Relaxed structures: AsS

In AsS, a fraction x of the S atoms was replaced by O. Every composition used one cell of 8 atoms with 4 of these sites, and the atoms and the lattice relaxed.

AsO (P-1), relaxed in LDA (SIESTA):
{"group": "P-1", "cell": {"a": 2.967, "b": 3.577, "c": 5.555, "alpha": 104.61, "beta": 105.46, "gamma": 90.01}, "sites": [["As", "2i", 0.1238, 0.5861, 0.2482], ["O", "2i", 0.3708, 0.0732, 0.7413]]}
